Relaxed structures: HfZrCN

The crystal structure of HfZrCN was changed from P2/m (form 1) to P2/m (form 2) or R3m. The composition was held, and the atoms and the lattice relaxed within each structure's symmetry.

HfZrCN (P2/m), started as P2/m (form 2), relaxed in PBEsol (VASP):
{"group": "P2/m", "cell": {"a": 5.609, "b": 3.242, "c": 10.759, "beta": 99.97}, "sites": [["C", "1b", 0, 0.5, 0], ["C", "1h", 0.5, 0.5, 0.5], ["C", "2m", 0.251, 0, 0.2534], ["Hf", "2m", 0.3769, 0, 0.6238], ["Hf", "2n", 0.1275, 0.5, 0.3751], ["N", "1c", 0, 0, 0.5], ["N", "1d", 0.5, 0, 0], ["N", "2n", 0.2477, 0.5, 0.7443], ["Zr", "2m", 0.1232, 0, 0.8746], ["Zr", "2n", 0.3738, 0.5, 0.126]]}
